AgAsSTe (P3m1)

This crystal was modelled from CuSbSTe (P3m1; itself made from MgTe by substitution) by replacing Sb by As, then replacing Cu by Ag.

Method
We optimised the atoms and lattice with plane-wave PBEsol in Quantum ESPRESSO, keeping the symmetry. For comparison we relaxed it with the machine-learned potential PET-OMAD-S+D3(BJ).

Computing times, on virtual CPUs of a shared server
Method | k-points | One run
PBEsol (Quantum ESPRESSO) | 8×8×5 | 2.5 min on 1 CPU
PET-OMAD-S+D3(BJ) | n/a | under 1 s on 1 CPU
One run is the wall time to compute the 4-atom cell from scratch, at fixed geometry with those k-points, plus any analysis of its bands, orbitals and charges, which differs between methods.

A machine-learned potential finds that this structure, once disturbed, distorts and gains at least 64 meV per atom. Spin-orbit coupling is left out of the properties listed below, though the crystal holds Te. The formation energy's elemental references include the S8 molecule. In PBEsol, the valence edge lies off the points of symmetry and was only roughly located, which at times puts the hole mass 10% or more off.

Structure
The crystal is trigonal, P3m1 (No. 156), with a = 4.410 Å, c = 6.348 Å. Its sites are S 1c (2/3, 1/3, 0.898); Ag 1c (2/3, 1/3, 0.511); As 1b (1/3, 2/3, 0.963); Te 1b (1/3, 2/3, 0.367). Ag has 1 S at 2.46 and 3 Te at 2.71 Å.

Stability
At 0 K, PET-OMAD-S+D3(BJ) finds it unstable against strain. In PBEsol it is unstable against its elements.

Properties
Property | PBEsol | PET-OMAD-S+D3(BJ)
Band gap (eV) | 0.37 | n/a
Formation energy (eV/atom) | 0.089 | 0.133
Volume per atom (Å³) | 26.73 | 25.53
Harmonic-mean electron mass (m_e) | 0.327 | n/a
Harmonic-mean hole mass (m_e) | 1.03 | n/a

In PBEsol the gap is indirect; the conduction edge is mainly As p.